Relaxed structures: InAl2P3

Films of InAl2P3 with (010) faces were cut to different thicknesses. Each has the bulk's composition, and bare surfaces. Indices refer to the conventional cell of the ordered crystal (Cc). On the cubic axes of the simpler crystal in which Al and In aren't told apart, (010) is of the type {110}. The in-plane lattice was held at the bulk's, and all atoms relaxed.

InAl2P3 (Cc), relaxed in r2SCAN+D4:
{"group": "Cc", "cell": {"a": 6.849, "b": 11.879, "c": 6.843, "beta": 109.34}, "sites": [["Al", "4a", 0.0002, 0.4172, 0.9999], ["Al", "4a", 0.0006, 0.2536, 0.5005], ["In", "4a", 0.4999, 0.4137, 0.4998], ["P", "4a", 0.1067, 0.4179, 0.3671], ["P", "4a", 0.1331, 0.2609, 0.8689], ["P", "4a", 0.137, 0.093, 0.3905]]}

The (010) surface of InAl2P3 (Cc), 5.9 Å film, relaxed in HSE06:
12
Lattice="6.8629 0.0003 0 -2.277 6.479 0 0 0 16.9866" pbc="T T F"
P 2.397 0.881 6.374
P 4.554 3.929 6.373
Al 2.454 3.128 6.889
In -2.123 6.372 6.859
P 0.942 4.201 8.344
Al 3.249 0.132 8.494
Al 5.542 3.372 8.493
P 5.511 0.962 8.642
In 2.447 3.133 10.128
Al -2.116 6.368 10.098
P 2.262 0.689 10.613
P 4.69 4.12 10.613

The (010) surface of InAl2P3 (Cc), 5.9 Å film, relaxed in PBEsol:
12
Lattice="6.8505 -0.0006 0 -2.2737 6.4639 0 0 0 16.9866" pbc="T T F"
P 2.399 0.87 6.36
P 4.555 3.915 6.359
Al 2.455 3.117 6.903
In -2.115 6.354 6.882
P 0.928 4.199 8.34
Al 3.228 0.143 8.493
Al 5.516 3.374 8.493
P 5.49 0.967 8.647
In 2.447 3.122 10.105
Al -2.107 6.349 10.083
P 2.267 0.683 10.627
P 4.688 4.102 10.627

The (010) surface of InAl2P3 (Cc), 5.9 Å film, relaxed in r2SCAN:
12
Lattice="6.8633 0.003 0 -2.2746 6.4806 0 0 0 16.9866" pbc="T T F"
P 2.399 0.882 6.373
P 4.556 3.931 6.372
Al 2.456 3.13 6.881
In -2.122 6.375 6.856
P 0.942 4.204 8.336
Al 3.251 0.133 8.494
Al 5.545 3.375 8.493
P 5.511 0.965 8.65
In 2.446 3.136 10.13
Al -2.113 6.369 10.106
P 2.262 0.689 10.615
P 4.693 4.124 10.614

The (010) surface of InAl2P3 (Cc), 5.9 Å film, relaxed in r2SCAN+D4:
12
Lattice="6.8432 0.0003 0 -2.2704 6.4624 0 0 0 16.9866" pbc="T T F"
P 2.394 0.876 6.372
P 4.545 3.916 6.371
Al 2.447 3.12 6.88
In -2.122 6.36 6.856
P 0.938 4.191 8.336
Al 3.239 0.133 8.494
Al 5.525 3.364 8.493
P 5.495 0.96 8.651
In 2.434 3.129 10.13
Al -2.11 6.351 10.106
P 2.259 0.685 10.616
P 4.68 4.107 10.615

The (010) surface of InAl2P3 (Cc), 11.9 Å film, relaxed in HSE06:
24
Lattice="6.8629 0.0003 0 -2.277 6.479 0 0 0 22.9274" pbc="T T F"
P 4.595 3.906 6.336
P 2.439 0.845 6.388
Al 2.551 3.067 6.995
In -2.044 6.31 6.961
Al 3.355 0.072 8.421
Al 5.64 3.288 8.362
P 1.011 4.15 8.37
P 5.58 0.921 8.65
P 4.599 4.172 10.326
P 2.215 0.735 10.435
Al 6.788 0.052 10.528
In 2.221 3.292 10.476
Al 3.357 0.052 12.4
P 5.646 0.735 12.492
In 5.652 3.292 12.452
P 1.167 4.172 12.601
P 2.148 0.921 14.278
Al 6.787 0.072 14.507
Al 2.208 3.288 14.565
P 4.443 4.15 14.557
Al -0.88 3.067 15.933
In 1.387 6.31 15.966
P 5.87 0.845 16.539
P 1.164 3.906 16.591

The (010) surface of InAl2P3 (Cc), 11.9 Å film, relaxed in PBEsol:
24
Lattice="6.8505 -0.0006 0 -2.2737 6.4639 0 0 0 22.9274" pbc="T T F"
P 4.595 3.892 6.329
P 2.44 0.835 6.38
Al 2.557 3.052 7.027
In -2.031 6.287 6.997
Al 3.343 0.075 8.423
Al 5.626 3.283 8.364
P 1.004 4.144 8.382
P 5.563 0.922 8.661
P 4.588 4.164 10.326
P 2.206 0.737 10.432
Al 6.771 0.056 10.535
In 2.214 3.286 10.479
Al 3.346 0.056 12.393
In 5.639 3.286 12.448
P 5.631 0.736 12.495
P 1.163 4.164 12.601
P 2.137 0.922 14.266
Al 6.768 0.075 14.505
P 4.429 4.143 14.545
Al 2.2 3.283 14.563
Al -0.868 3.052 15.9
In 1.394 6.287 15.93
P 5.865 0.835 16.547
P 1.17 3.893 16.598

The (010) surface of InAl2P3 (Cc), 11.9 Å film, relaxed in r2SCAN:
24
Lattice="6.8633 0.003 0 -2.2746 6.4806 0 0 0 22.9274" pbc="T T F"
P 4.598 3.908 6.332
P 2.44 0.845 6.384
Al 2.552 3.069 6.98
In -2.045 6.313 6.953
Al 3.355 0.072 8.418
Al 5.643 3.293 8.36
P 1.015 4.151 8.361
P 5.578 0.926 8.649
P 4.602 4.178 10.324
P 2.215 0.733 10.435
Al 6.788 0.056 10.526
In 2.222 3.293 10.474
Al 3.357 0.054 12.401
P 5.647 0.735 12.492
In 5.654 3.295 12.454
P 1.171 4.177 12.603
P 2.146 0.924 14.278
Al 6.787 0.073 14.509
Al 2.212 3.291 14.568
P 4.446 4.153 14.566
Al -0.88 3.067 15.948
In 1.386 6.315 15.975
P 5.872 0.846 16.544
P 1.167 3.907 16.596

The (010) surface of InAl2P3 (Cc), 11.9 Å film, relaxed in r2SCAN+D4:
24
Lattice="6.8432 0.0003 0 -2.2704 6.4624 0 0 0 22.9274" pbc="T T F"
P 4.587 3.894 6.337
P 2.435 0.839 6.39
Al 2.543 3.059 6.989
In -2.044 6.297 6.963
Al 3.344 0.071 8.425
Al 5.625 3.282 8.366
P 1.011 4.138 8.371
P 5.561 0.922 8.66
P 4.587 4.164 10.326
P 2.208 0.73 10.437
Al 6.768 0.054 10.531
In 2.213 3.283 10.479
Al 3.346 0.053 12.397
In 5.635 3.283 12.449
P 5.629 0.73 12.491
P 1.165 4.164 12.602
P 2.139 0.921 14.268
Al 6.766 0.071 14.503
Al 2.203 3.282 14.562
P 4.432 4.138 14.556
Al -0.878 3.059 15.938
In 1.378 6.297 15.964
P 5.857 0.839 16.537
P 1.165 3.893 16.59

The (010) surface of InAl2P3 (Cc), 17.8 Å film, relaxed in HSE06:
36
Lattice="6.8629 0.0003 0 -2.277 6.479 0 0 0 28.8682" pbc="T T F"
P 4.619 3.888 6.331
P 2.464 0.827 6.388
In -2.023 6.293 6.947
Al 2.573 3.052 6.985
Al 3.377 0.056 8.424
Al 5.66 3.275 8.362
P 1.032 4.135 8.359
P 5.603 0.906 8.633
P 4.626 4.153 10.333
P 2.243 0.715 10.445
Al 6.816 0.034 10.502
In 2.249 3.27 10.454
Al 3.379 0.036 12.426
P 5.657 0.73 12.45
In 5.672 3.278 12.479
P 1.178 4.161 12.567
P 2.185 0.892 14.3
Al 6.821 0.034 14.397
Al 2.251 3.274 14.472
P 4.478 4.131 14.568
P 5.748 0.922 16.301
In 3.379 0.038 16.389
Al 5.672 3.276 16.443
P 1.087 3.97 16.418
In 6.819 0.031 18.414
Al 2.246 3.273 18.366
P 4.535 3.955 18.423
P 2.333 0.913 18.536
P 1.033 4.145 20.235
Al 5.67 3.296 20.444
Al 3.367 0.035 20.506
P 5.602 0.895 20.509
In 2.547 3.054 21.922
Al -1.997 6.291 21.883
P 2.327 0.648 22.537
P 4.757 4.067 22.48

The (010) surface of InAl2P3 (Cc), 17.8 Å film, relaxed in PBEsol:
36
Lattice="6.8505 -0.0006 0 -2.2737 6.4639 0 0 0 28.8682" pbc="T T F"
P 4.62 3.873 6.33
P 2.467 0.816 6.388
Al 2.58 3.036 7.022
In -2.008 6.27 6.988
Al 3.365 0.058 8.434
Al 5.646 3.269 8.37
P 1.026 4.128 8.376
P 5.587 0.906 8.65
P 4.616 4.143 10.34
Al 6.8 0.036 10.514
P 2.235 0.716 10.451
In 2.243 3.263 10.461
Al 3.37 0.04 12.428
P 5.643 0.732 12.458
In 5.66 3.272 12.481
P 1.174 4.152 12.568
P 2.18 0.889 14.302
Al 6.808 0.033 14.398
Al 2.246 3.266 14.47
P 4.468 4.121 14.566
P 5.736 0.92 16.3
In 3.371 0.041 16.387
Al 5.658 3.271 16.44
P 1.081 3.964 16.41
In 6.805 0.031 18.407
Al 2.238 3.269 18.354
P 4.524 3.947 18.417
P 2.328 0.911 18.529
P 1.024 4.138 20.218
Al 5.654 3.29 20.434
Al 3.357 0.037 20.498
P 5.588 0.895 20.492
Al -1.982 6.269 21.846
In 2.554 3.038 21.88
P 2.332 0.642 22.538
P 4.755 4.048 22.481

The (010) surface of InAl2P3 (Cc), 17.8 Å film, relaxed in r2SCAN:
36
Lattice="6.8633 0.003 0 -2.2746 6.4806 0 0 0 28.8682" pbc="T T F"
P 4.622 3.89 6.323
P 2.465 0.827 6.381
In -2.023 6.297 6.935
Al 2.574 3.054 6.968
P 1.036 4.135 8.348
Al 3.377 0.056 8.418
Al 5.663 3.279 8.355
P 5.601 0.91 8.63
P 4.629 4.158 10.326
P 2.243 0.713 10.442
Al 6.816 0.037 10.498
In 2.25 3.271 10.45
Al 3.379 0.038 12.424
P 5.658 0.731 12.448
In 5.673 3.282 12.477
P 1.181 4.165 12.567
P 2.185 0.894 14.298
Al 6.822 0.037 14.396
Al 2.253 3.276 14.472
P 4.479 4.136 14.571
P 5.75 0.926 16.301
In 3.378 0.04 16.392
Al 5.674 3.28 16.445
P 1.089 3.969 16.42
In 6.819 0.033 18.418
Al 2.247 3.276 18.37
P 4.537 3.955 18.427
P 2.335 0.917 18.542
P 1.032 4.149 20.238
Al 5.672 3.297 20.45
Al 3.369 0.037 20.513
P 5.605 0.897 20.52
In 2.546 3.058 21.933
Al -1.995 6.292 21.901
P 2.328 0.649 22.545
P 4.76 4.069 22.487

The (010) surface of InAl2P3 (Cc), 17.8 Å film, relaxed in r2SCAN+D4:
36
Lattice="6.8432 0.0003 0 -2.2704 6.4624 0 0 0 28.8682" pbc="T T F"
P 4.611 3.875 6.338
P 2.461 0.821 6.397
Al 2.565 3.043 6.986
In -2.022 6.28 6.955
Al 3.366 0.054 8.435
Al 5.645 3.268 8.372
P 1.032 4.123 8.367
P 5.584 0.906 8.649
P 4.614 4.144 10.339
Al 6.796 0.035 10.511
P 2.236 0.71 10.453
In 2.241 3.261 10.464
Al 3.369 0.037 12.429
P 5.641 0.726 12.454
In 5.654 3.27 12.483
P 1.175 4.153 12.574
P 2.178 0.891 14.297
Al 6.802 0.035 14.396
Al 2.245 3.266 14.472
P 4.464 4.122 14.571
P 5.732 0.922 16.294
In 3.368 0.038 16.385
Al 5.655 3.269 16.439
P 1.084 3.957 16.414
In 6.798 0.03 18.404
Al 2.239 3.266 18.357
P 4.522 3.942 18.415
P 2.328 0.913 18.53
P 1.027 4.137 20.219
Al 5.653 3.286 20.433
Al 3.359 0.037 20.496
P 5.589 0.892 20.501
In 2.535 3.049 21.913
Al -1.991 6.274 21.882
P 2.324 0.644 22.53
P 4.747 4.053 22.472
